Relaxed structures: RuRhAl2

In RuRhAl2, one Rh atom in 8 was replaced by Ni or Ir. All runs used one cell of 32 atoms, in which the atoms and the lattice relaxed.

RuRhAl2 (Fm-3m), relaxed in r2SCAN:
{"group": "Fm-3m", "cell": {"a": 5.952}, "sites": [["Al", "8c", 0.25, 0.25, 0.25], ["Rh", "4b", 0, 0, 0.5], ["Ru", "4a", 0, 0, 0]]}

RuRhAl2 (Fm-3m), relaxed in HSE06:
{"group": "Fm-3m", "cell": {"a": 5.931}, "sites": [["Al", "8c", 0.25, 0.25, 0.25], ["Rh", "4b", 0, 0, 0.5], ["Ru", "4a", 0, 0, 0]]}

Ni substituting for Rh in RuRhAl2 (Fm-3m), 1 in 8, relaxed in r2SCAN:
{"group": "Fm-3m", "cell": {"a": 11.878}, "sites": [["Al", "32f", 0.1251, 0.1251, 0.3749], ["Al", "32f", 0.1252, 0.1252, 0.1252], ["Ni", "4b", 0, 0, 0.5], ["Rh", "4a", 0, 0, 0], ["Rh", "24d", 0, 0.25, 0.25], ["Ru", "8c", 0.25, 0.25, 0.25], ["Ru", "24e", 0, 0, 0.2524]]}

Ni substituting for Rh in RuRhAl2 (Fm-3m), 1 in 8, relaxed in PBEsol:
{"group": "Fm-3m", "cell": {"a": 11.856}, "sites": [["Al", "32f", 0.125, 0.125, 0.375], ["Al", "32f", 0.1252, 0.1252, 0.1252], ["Ni", "4b", 0, 0, 0.5], ["Rh", "4a", 0, 0, 0], ["Rh", "24d", 0, 0.25, 0.25], ["Ru", "8c", 0.25, 0.25, 0.25], ["Ru", "24e", 0, 0, 0.2522]]}

Ni substituting for Rh in RuRhAl2 (Fm-3m), 1 in 8, relaxed in HSE06:
{"group": "Fm-3m", "cell": {"a": 11.838}, "sites": [["Al", "32f", 0.1252, 0.1252, 0.1252], ["Al", "32f", 0.1253, 0.1253, 0.3747], ["Ni", "4b", 0, 0, 0.5], ["Rh", "4a", 0, 0, 0], ["Rh", "24d", 0, 0.25, 0.25], ["Ru", "8c", 0.25, 0.25, 0.25], ["Ru", "24e", 0, 0, 0.2525]]}

Ir substituting for Rh in RuRhAl2 (Fm-3m), 1 in 8, relaxed in r2SCAN:
{"group": "Fm-3m", "cell": {"a": 11.908}, "sites": [["Al", "32f", 0.1249, 0.1249, 0.1249], ["Al", "32f", 0.1251, 0.1251, 0.3749], ["Ir", "4b", 0, 0, 0.5], ["Rh", "4a", 0, 0, 0], ["Rh", "24d", 0, 0.25, 0.25], ["Ru", "8c", 0.25, 0.25, 0.25], ["Ru", "24e", 0, 0, 0.2497]]}

Ir substituting for Rh in RuRhAl2 (Fm-3m), 1 in 8, relaxed in PBEsol:
{"group": "Fm-3m", "cell": {"a": 11.885}, "sites": [["Al", "32f", 0.1249, 0.1249, 0.1249], ["Al", "32f", 0.1251, 0.1251, 0.3749], ["Ir", "4b", 0, 0, 0.5], ["Rh", "4a", 0, 0, 0], ["Rh", "24d", 0, 0.25, 0.25], ["Ru", "8c", 0.25, 0.25, 0.25], ["Ru", "24e", 0, 0, 0.2498]]}

Ir substituting for Rh in RuRhAl2 (Fm-3m), 1 in 8, relaxed in HSE06:
{"group": "Fm-3m", "cell": {"a": 11.867}, "sites": [["Al", "32f", 0.1249, 0.1249, 0.1249], ["Al", "32f", 0.1251, 0.1251, 0.3749], ["Ir", "4b", 0, 0, 0.5], ["Rh", "4a", 0, 0, 0], ["Rh", "24d", 0, 0.25, 0.25], ["Ru", "8c", 0.25, 0.25, 0.25], ["Ru", "24e", 0, 0, 0.2497]]}
